Relaxed structures: TiNiGe2

Films of TiNiGe2 with (100) faces were cut to different thicknesses. Each has the bulk's composition, and bare surfaces. Indices refer to the conventional cell of the ordered crystal (Pmn21). The in-plane lattice was held at the bulk's, and all atoms relaxed.

The (100) surface of TiNiGe2 (Pmn21), 3.9 Å film, relaxed in PBEsol (Quantum ESPRESSO):
8
Lattice="5.7604 0 0 0 5.1239 0 0 0 14.938" pbc="T T F"
Ge 0.458 4.556 6.068
Ni 0.349 1.883 6.468
Ge 4.102 3.177 6.671
Ti 3.917 0.632 7.026
Ti 1.844 3.194 7.912
Ge 1.658 0.615 8.267
Ni 5.412 4.445 8.47
Ge 5.302 1.994 8.87

The (100) surface of TiNiGe2 (Pmn21), 5.8 Å film, relaxed in PBEsol (Quantum ESPRESSO):
12
Lattice="5.7604 0 0 0 5.1239 0 0 0 16.8759" pbc="T T F"
Ge 4.178 3.193 6.281
Ge 0.864 4.492 6.29
Ni 0.614 2.013 6.676
Ti 3.422 0.571 6.794
Ge 1.499 0.658 8.438
Ge 4.828 1.927 8.438
Ti 2.33 3.245 8.438
Ni 5.124 4.375 8.438
Ti 3.422 0.571 10.082
Ni 0.614 2.013 10.2
Ge 4.178 3.193 10.595
Ge 0.864 4.492 10.586

The (100) surface of TiNiGe2 (Pmn21), 7.8 Å film, relaxed in PBEsol (Quantum ESPRESSO):
16
Lattice="5.7604 0 0 0 5.1239 0 0 0 18.8139" pbc="T T F"
Ge 4.213 3.17 6.334
Ge 0.794 4.574 6.324
Ti 3.464 0.556 6.745
Ni 0.592 2.028 6.708
Ti 2.369 3.32 8.347
Ni 5.162 4.328 8.422
Ge 1.648 0.793 8.462
Ge 4.868 1.727 8.492
Ge 0.892 4.289 10.321
Ni 0.598 1.766 10.392
Ge 4.112 3.355 10.352
Ti 3.391 0.758 10.467
Ti 2.297 3.118 12.069
Ni 5.169 4.59 12.105
Ge 1.548 0.608 12.48
Ge 4.966 2.012 12.49
